Relaxed structures: SiGe5N8

One point defect at a time was put into SiGe5N8: Ge vacancy (site 2 of 5); Ge vacancy (site 3 of 5); Ge vacancy (site 4 of 5). The perfect cell has 28 atoms. Its lattice was held, and the atoms relaxed.

A neutral Ge vacancy (site 3 of 5) in SiGe5N8 (Pm), 28-atom cell, spin-polarized, relaxed in PBEsol (VASP):
27
Lattice="-6.1048 0 0 0 -7.9679 -0.0001 0 -3.9775 6.9218" pbc="T T T"
N -3.815 -5.511 0.193
N -0.763 -5.334 0.162
Ge -5.369 -5.481 1.176
Ge -2.262 -5.481 1.176
Ge -5.344 -2.308 1.69
Ge -2.287 -2.308 1.69
N -0.763 -1.351 2.018
N -3.815 -1.377 2.131
N -5.337 -6.981 2.31
N -2.294 -6.981 2.31
N -5.334 -4.029 2.344
N -2.297 -4.029 2.344
Si -0.763 -7.761 2.757
Si -3.815 -7.735 2.822
Ge -5.346 -4.189 4.189
Ge -2.285 -4.189 4.189
N -0.763 -7.855 4.483
N -5.34 -10.38 4.603
N -2.29 -10.38 4.603
N -3.815 -7.923 4.553
N -3.815 -5.063 4.705
N -0.763 -5.033 4.783
Ge -3.815 -9.626 5.277
Ge -3.815 -6.55 5.76
Ge -0.763 -6.6 5.805
N -5.327 -6.573 6.782
N -2.304 -6.573 6.782

A neutral Ge vacancy (site 4 of 5) in SiGe5N8 (Pm), 28-atom cell, spin-polarized, relaxed in PBEsol (VASP):
27
Lattice="-6.1048 0 0 0 -7.9679 -0.0001 0 -3.9775 6.9218" pbc="T T T"
N -3.821 -5.485 0.173
N -0.758 -5.485 0.173
Ge -2.289 -5.458 1.174
Ge -5.342 -5.445 1.183
Ge -5.342 -2.279 1.608
N -3.923 -1.289 2.106
N -0.656 -1.289 2.106
N -2.289 -6.943 2.331
N -5.342 -3.987 2.312
N -2.289 -3.998 2.283
N -5.342 -6.867 2.378
Si -3.819 -7.713 2.825
Si -0.76 -7.713 2.825
Ge -5.342 -4.233 4.131
Ge -2.289 -4.205 4.1
N -3.826 -7.936 4.545
N -0.753 -7.936 4.545
N -3.808 -5.051 4.669
N -0.771 -5.051 4.669
N -5.342 -10.506 4.809
N -2.289 -10.502 4.825
Ge -3.816 -9.62 5.252
Ge -0.762 -9.62 5.252
Ge -3.792 -6.544 5.753
Ge -0.786 -6.544 5.753
N -5.342 -6.562 6.717
N -2.289 -6.713 6.759
